Relaxed structures: ErNiC2

The amount of Lu in ErNiC2 was varied, by putting it in place of one Er atom in cells of 32 and 16 atoms. In each cell the atoms and the lattice relaxed.

ErNiC2 (Amm2), spin-polarized, relaxed in PBEsol:
{"group": "Amm2", "cell": {"a": 3.51, "b": 4.478, "c": 5.943}, "sites": [["C", "4e", 0.5, 0.1522, 0.3002], ["Er", "2a", 0, 0, 0.998], ["Ni", "2b", 0.5, 0, 0.6111]]}

ErNiC2 (Amm2), spin-polarized, relaxed in r2SCAN:
{"group": "Amm2", "cell": {"a": 3.54, "b": 4.466, "c": 5.978}, "sites": [["C", "4e", 0.5, 0.153, 0.3003], ["Er", "2a", 0, 0, 0.9992], ["Ni", "2b", 0.5, 0, 0.6096]]}

ErNiC2 (Amm2), spin-polarized, relaxed in HSE06:
{"group": "Amm2", "cell": {"a": 3.533, "b": 4.455, "c": 5.988}, "sites": [["C", "4e", 0.5, 0.1529, 0.3009], ["Er", "2a", 0, 0, 0.0008], ["Ni", "2b", 0.5, 0, 0.6067]]}

Lu substituting for Er in ErNiC2 (Amm2), 25% Lu, spin-polarized, relaxed in PBEsol:
{"group": "Cmm2", "cell": {"a": 6.969, "b": 8.963, "c": 5.914}, "sites": [["C", "8f", 0.246, 0.076, 0.7011], ["C", "8f", 0.2463, 0.1737, 0.1993], ["Er", "2b", 0, 0.5, 0.0021], ["Er", "4e", 0, 0.2528, 0.5007], ["Lu", "2a", 0, 0, 0.0028], ["Ni", "4c", 0.25, 0.25, 0.8886], ["Ni", "4d", 0.2436, 0, 0.3887]]}

Lu substituting for Er in ErNiC2 (Amm2), 25% Lu, spin-polarized, relaxed in HSE06 (doubtful: the cells may differ in a second way, such as a distortion that only some of them made, so their differences needn't come from the stated change):
{"group": "Cmm2", "cell": {"a": 7.033, "b": 8.897, "c": 5.982}, "sites": [["C", "8f", 0.2453, 0.0763, 0.6997], ["C", "8f", 0.2456, 0.3267, 0.1985], ["Er", "2b", 0, 0.5, 0.005], ["Er", "4e", 0, 0.2568, 0.4982], ["Lu", "2a", 0, 0, 0.997], ["Ni", "4c", 0.25, 0.25, 0.8929], ["Ni", "4d", 0.2345, 0, 0.3928]]}
